Relaxed structures: Co3PdSi4

In Co3PdSi4, a fraction x of the Pd atoms was replaced by Pt. Every composition used one cell of 16 atoms with 2 of these sites, and the atoms and the lattice relaxed.

Co6PdPtSi8 (R3), relaxed in PBE (Quantum ESPRESSO):
{"group": "R3", "cell": {"a": 6.399, "c": 15.907}, "sites": [["Co", "9b", 0.0277, 0.2638, 0.9428], ["Co", "9b", 0.033, 0.2672, 0.4423], ["Pd", "3a", 0, 0, 0.6775], ["Pt", "3a", 0, 0, 0.1785], ["Si", "3a", 0, 0, 0.3357], ["Si", "3a", 0, 0, 0.8344], ["Si", "9b", 0.0981, 0.695, 0.72], ["Si", "9b", 0.0996, 0.6947, 0.2196]]}
